Relaxed structures: CrPt9Ag2

In CrPt9Ag2, the spins of the Cr atoms were started parallel, alternating in sign from one plane of Cr to the next, or absent. The atoms, the lattice and the sizes of the moments relaxed in each state.

CrPt9Ag2 (P4/mmm), spins ferromagnetic, relaxed in PBEsol:
{"group": "P4/mmm", "cell": {"a": 3.91, "c": 11.76}, "sites": [["Ag", "2g", 0, 0, 0.3305], ["Cr", "1a", 0, 0, 0], ["Pt", "1c", 0.5, 0.5, 0], ["Pt", "2e", 0, 0.5, 0.5], ["Pt", "2h", 0.5, 0.5, 0.3303], ["Pt", "4i", 0, 0.5, 0.1583]]}

CrPt9Ag2 (P4/mmm), spins ferromagnetic, relaxed in r2SCAN (doubtful):
{"group": "P4/mmm", "cell": {"a": 3.944, "c": 11.843}, "sites": [["Ag", "2g", 0, 0, 0.3311], ["Cr", "1a", 0, 0, 0], ["Pt", "1c", 0.5, 0.5, 0], ["Pt", "2e", 0, 0.5, 0.5], ["Pt", "2h", 0.5, 0.5, 0.3305], ["Pt", "4i", 0, 0.5, 0.1596]]}

CrPt9Ag2 (P4/mmm), spins alternating (001) planes, relaxed in PBEsol:
{"group": "P4/mmm", "cell": {"a": 3.911, "c": 11.743}, "sites": [["Ag", "2g", 0, 0, 0.3306], ["Cr", "1a", 0, 0, 0], ["Pt", "1c", 0.5, 0.5, 0], ["Pt", "2e", 0, 0.5, 0.5], ["Pt", "2h", 0.5, 0.5, 0.3301], ["Pt", "4i", 0, 0.5, 0.1583]]}

CrPt9Ag2 (P4/mmm), spins alternating (001) planes, relaxed in r2SCAN:
{"group": "P4/mmm", "cell": {"a": 3.948, "c": 11.821}, "sites": [["Ag", "2g", 0, 0, 0.3311], ["Cr", "1a", 0, 0, 0], ["Pt", "1c", 0.5, 0.5, 0], ["Pt", "2e", 0, 0.5, 0.5], ["Pt", "2h", 0.5, 0.5, 0.3302], ["Pt", "4i", 0, 0.5, 0.1596]]}

CrPt9Ag2 (started in P4/mmm), spins alternating (100) planes, relaxed in PBEsol:
{"group": "Pmmm", "cell": {"a": 3.904, "b": 3.915, "c": 11.758}, "sites": [["Ag", "2q", 0, 0, 0.3306], ["Cr", "1a", 0, 0, 0], ["Pt", "1d", 0.5, 0, 0.5], ["Pt", "1f", 0.5, 0.5, 0], ["Pt", "1g", 0, 0.5, 0.5], ["Pt", "2r", 0, 0.5, 0.1585], ["Pt", "2s", 0.5, 0, 0.1581], ["Pt", "2t", 0.5, 0.5, 0.3299]]}

CrPt9Ag2 (started in P4/mmm), spins alternating (100) planes, relaxed in r2SCAN:
{"group": "Pmmm", "cell": {"a": 3.941, "b": 3.952, "c": 11.827}, "sites": [["Ag", "2q", 0, 0, 0.3311], ["Cr", "1a", 0, 0, 0], ["Pt", "1d", 0.5, 0, 0.5], ["Pt", "1f", 0.5, 0.5, 0], ["Pt", "1g", 0, 0.5, 0.5], ["Pt", "2r", 0, 0.5, 0.1595], ["Pt", "2s", 0.5, 0, 0.1593], ["Pt", "2t", 0.5, 0.5, 0.33]]}

CrPt9Ag2 (P4/mmm), spins alternating (110) planes, relaxed in PBEsol:
{"group": "P4/mmm", "cell": {"a": 3.91, "c": 11.761}, "sites": [["Ag", "2g", 0, 0, 0.3304], ["Cr", "1a", 0, 0, 0], ["Pt", "1c", 0.5, 0.5, 0], ["Pt", "2e", 0, 0.5, 0.5], ["Pt", "2h", 0.5, 0.5, 0.3301], ["Pt", "4i", 0, 0.5, 0.1583]]}

CrPt9Ag2 (P4/mmm), spins alternating (110) planes, relaxed in r2SCAN:
{"group": "P4/mmm", "cell": {"a": 3.94, "c": 11.878}, "sites": [["Ag", "2g", 0, 0, 0.331], ["Cr", "1a", 0, 0, 0], ["Pt", "1c", 0.5, 0.5, 0], ["Pt", "2e", 0, 0.5, 0.5], ["Pt", "2h", 0.5, 0.5, 0.3304], ["Pt", "4i", 0, 0.5, 0.1598]]}

CrPt9Ag2 (P4/mmm), no spin, relaxed in PBEsol:
{"group": "P4/mmm", "cell": {"a": 3.898, "c": 11.756}, "sites": [["Ag", "2g", 0, 0, 0.3299], ["Cr", "1a", 0, 0, 0], ["Pt", "1c", 0.5, 0.5, 0], ["Pt", "2e", 0, 0.5, 0.5], ["Pt", "2h", 0.5, 0.5, 0.3295], ["Pt", "4i", 0, 0.5, 0.1565]]}

CrPt9Ag2 (P4/mmm), no spin, relaxed in r2SCAN:
{"group": "P4/mmm", "cell": {"a": 3.922, "c": 11.839}, "sites": [["Ag", "2g", 0, 0, 0.3297], ["Cr", "1a", 0, 0, 0], ["Pt", "1c", 0.5, 0.5, 0], ["Pt", "2e", 0, 0.5, 0.5], ["Pt", "2h", 0.5, 0.5, 0.329], ["Pt", "4i", 0, 0.5, 0.1559]]}
